Relaxed structures: Ru7IrSi8

One point defect at a time was put into Ru7IrSi8: Si vacancy (next to 2 Ir and 6 Ru); Ir-on-Si antisite (next to 1 Ir, 7 Ru and 6 Si); Ru vacancy (site 2 of 3). The perfect cell has 32 atoms. Its lattice was held, and the atoms relaxed.

A neutral Si vacancy (next to 2 Ir and 6 Ru) in Ru7IrSi8 (Fmmm), 32-atom cell, relaxed in r2SCAN:
{"group": "C2/m", "cell": {"a": 8.257, "b": 16.551, "c": 5.843, "beta": 90.0}, "sites": [["Ir", "4i", 0.2467, 0, 0.2495], ["Ru", "4i", 0.2433, 0, 0.7429], ["Ru", "8j", 0.0006, 0.3743, 0.7464], ["Ru", "8j", 0.0014, 0.1258, 0.249], ["Ru", "8j", 0.2498, 0.2502, 0.7515], ["Si", "2a", 0, 0, 0], ["Si", "2c", 0, 0, 0.5], ["Si", "2d", 0, 0.5, 0.5], ["Si", "4g", 0, 0.2504, 0], ["Si", "4h", 0, 0.2542, 0.5], ["Si", "8j", 0.2417, 0.3778, 0.0037], ["Si", "8j", 0.2494, 0.1266, 0.503]]}

A neutral Si vacancy (next to 2 Ir and 6 Ru) in Ru7IrSi8 (Fmmm), 32-atom cell, relaxed in PBEsol:
{"group": "C2/m", "cell": {"a": 8.245, "b": 16.535, "c": 5.835, "beta": 90.0}, "sites": [["Ir", "4i", 0.2475, 0, 0.2494], ["Ru", "4i", 0.2439, 0, 0.7435], ["Ru", "8j", 0.0007, 0.3745, 0.7467], ["Ru", "8j", 0.0015, 0.1257, 0.2489], ["Ru", "8j", 0.2498, 0.2501, 0.7516], ["Si", "2a", 0, 0, 0], ["Si", "2c", 0, 0, 0.5], ["Si", "2d", 0, 0.5, 0.5], ["Si", "4g", 0, 0.2503, 0], ["Si", "4h", 0, 0.2541, 0.5], ["Si", "8j", 0.2416, 0.3779, 0.0036], ["Si", "8j", 0.2493, 0.1266, 0.503]]}

A neutral Ir-on-Si antisite (next to 1 Ir, 7 Ru and 6 Si) in Ru7IrSi8 (Fmmm), 32-atom cell, relaxed in r2SCAN:
32
Lattice="-5.8434 0 0 0 8.2575 0 0 -4.1287 -8.2756" pbc="T T T"
Ru -2.909 4.129 -8.259
Si -4.376 -2.094 -8.249
Ru -5.781 0 -8.232
Ir -2.965 0 -8.202
Si -4.376 2.094 -8.249
Ir -0.006 4.129 -8.25
Ru -2.914 -2.067 -6.214
Ru -0.007 -2.064 -6.221
Si -4.404 0 -6.158
Si -1.437 0 -6.168
Ru -2.914 2.067 -6.214
Ru -0.007 2.064 -6.221
Si -4.361 4.129 -6.205
Si -1.487 4.129 -6.197
Si -4.385 -2.042 -4.17
Ru -2.918 0 -4.163
Si -4.385 2.042 -4.17
Ru -5.814 4.129 -4.215
Ru -2.977 4.129 -4.172
Ru -0.011 0 -4.147
Si -1.461 2.109 -4.096
Si -1.461 6.148 -4.096
Si -4.357 0 -2.103
Si -1.484 0 -2.098
Ru -5.791 1.995 -2.051
Ru -2.963 2.014 -2.064
Si -4.424 4.129 -2.097
Ir -1.444 4.129 -2.074
Ru -2.963 6.244 -2.064
Ru -5.791 6.263 -2.051
Si -1.46 2.117 -0.046
Si -1.46 6.14 -0.046

A neutral Ir-on-Si antisite (next to 1 Ir, 7 Ru and 6 Si) in Ru7IrSi8 (Fmmm), 32-atom cell, relaxed in PBEsol:
32
Lattice="-5.8354 0 0 0 8.245 0 0 -4.1225 -8.2674" pbc="T T T"
Ru -2.906 4.122 -8.255
Si -4.371 -2.089 -8.241
Ru -5.78 0 -8.227
Ir -2.958 0 -8.202
Si -4.371 2.089 -8.241
Ir -0.007 4.122 -8.246
Ru -2.91 -2.062 -6.208
Ru -0.006 -2.062 -6.214
Si -4.397 0 -6.15
Si -1.436 0 -6.161
Ru -2.91 2.062 -6.208
Ru -0.006 2.062 -6.214
Si -4.355 4.122 -6.201
Si -1.483 4.122 -6.192
Si -4.379 -2.039 -4.165
Ru -2.913 0 -4.155
Si -4.379 2.039 -4.165
Ru -5.808 4.122 -4.205
Ru -2.968 4.122 -4.164
Ru -0.01 0 -4.14
Si -1.458 2.105 -4.092
Si -1.458 6.14 -4.092
Si -4.351 0 -2.1
Si -1.481 0 -2.096
Ru -2.957 2.019 -2.061
Si -4.419 4.122 -2.095
Ir -1.442 4.122 -2.075
Ru -2.957 6.226 -2.061
Ru -5.788 1.999 -2.049
Ru -5.788 6.246 -2.049
Si -1.458 2.111 -0.044
Si -1.458 6.134 -0.044

A neutral Ru vacancy (site 2 of 3) in Ru7IrSi8 (Fmmm), 32-atom cell, relaxed in r2SCAN:
31
Lattice="-5.8434 0 0 0 8.2575 0 0 -4.1287 -8.2756" pbc="T T T"
Si -4.363 -2.068 -8.274
Si -1.481 -2.068 -8.274
Ir -2.922 -0.01 -8.264
Ru -2.922 4.129 -8.27
Ru -2.922 -2.063 -6.2
Ru 0 -2.062 -6.229
Si -4.39 0 -6.177
Si -1.454 0 -6.177
Ru -2.922 2.057 -6.241
Ru 0 2.064 -6.225
Si -4.347 4.13 -6.179
Si -1.497 4.13 -6.179
Ru 0 4.119 -4.155
Ru -2.922 -0.003 -4.146
Ru 0 0.001 -4.127
Si -4.359 2.065 -4.138
Si -1.484 2.065 -4.138
Ru -2.922 4.125 -4.131
Si -4.469 6.192 -4.024
Si -1.375 6.192 -4.024
Si -4.421 -0.06 -2.093
Si -1.423 -0.06 -2.093
Ru -2.922 2.065 -2.055
Ru 0 2.064 -2.059
Si -4.479 4.219 -2.096
Si -1.365 4.219 -2.096
Ru -2.922 6.179 -2.046
Si -4.464 6.189 -0.107
Si -1.379 6.189 -0.107
Ir 0 -0.005 -0.013
Ru 0 4.13 -0.013

A neutral Ru vacancy (site 2 of 3) in Ru7IrSi8 (Fmmm), 32-atom cell, relaxed in PBEsol:
31
Lattice="-5.8354 0 0 0 8.245 0 0 -4.1225 -8.2674" pbc="T T T"
Ir -2.918 -0.007 -8.258
Ru -2.918 4.121 -8.264
Ru -2.918 -2.058 -6.195
Ru 0 -2.06 -6.22
Si -4.383 0 -6.171
Si -1.452 0 -6.171
Ru -2.918 2.054 -6.234
Ru 0 2.062 -6.22
Si -4.342 4.123 -6.174
Si -1.493 4.123 -6.174
Ru 0 4.111 -4.152
Ru -2.918 -0.003 -4.141
Ru 0 0.004 -4.124
Si -4.354 2.062 -4.132
Si -1.481 2.062 -4.132
Ru -2.918 4.121 -4.126
Si -4.458 6.182 -4.025
Si -1.377 6.182 -4.025
Si -4.415 -0.062 -2.091
Si -1.42 -0.062 -2.091
Ru -2.918 2.064 -2.053
Ru 0 2.06 -2.056
Si -4.469 4.209 -2.094
Si -1.366 4.209 -2.094
Ru -2.918 6.171 -2.045
Si -4.455 6.18 -0.104
Si -1.38 6.18 -0.104
Ir 0 -0.001 -0.01
Si -4.358 2.058 0
Si -1.478 2.058 0
Ru 0 4.121 -0.01
